Computed properties of In4Cl3Br (P4/mmm)

This crystal was modelled from Ag4Cl3Br (P4/mmm; itself made from AgCl by substitution) by replacing Ag by In.

Structure relaxed by PBEsol in the program VASP. Also run on that structure: TPSS (VASP). Relaxed separately: the machine-learned potential PET-MAD-S 1.6.

Computing times, on virtual CPUs of a shared server
Method | k-points | One run
PBEsol (VASP) | 7×7×2 | 3 min on 1 CPU
TPSS (VASP) | 7×7×2 | 17 min on 2 CPUs
PET-MAD-S 1.6 | n/a | under 1 s on 1 CPU
One run is the wall time to compute the 8-atom cell from scratch, at fixed geometry with those k-points, plus any analysis of its bands, orbitals and charges, which differs between methods.

A machine-learned potential finds that this structure, once disturbed, distorts and gains at least 57 meV per atom. The formation energy's elemental references include the Br2 molecule.

The crystal is tetragonal (P4/mmm). Its primitive cell in extended XYZ format, in Å:
8
Lattice="3.768 0 0 0 3.768 0 0 0 15.0325" pbc="T T T"
Cl 1.884 1.884 11.197
Cl 1.884 1.884 3.836
Cl 1.884 1.884 7.516
Br 1.884 1.884 0
In 0 0 9.356
In 0 0 13.029
In 0 0 2.003
In 0 0 5.676

Property | PBEsol | PET-MAD-S 1.6 | TPSS
Band gap (eV) | 0.73 | n/a | 0.84
Formation energy (eV/atom) | −0.742 | −0.896 | n/a
Volume per atom (Å³) | 26.68 | 28.62 | n/a
Highest TO phonon at Γ (cm⁻¹) | 163 | 172 | n/a

In PBEsol the gap is direct; the valence edge is mainly In s and Cl p; the conduction edge is mainly In p.

At 0 K, PBEsol finds a vibration that is very soft or unstable.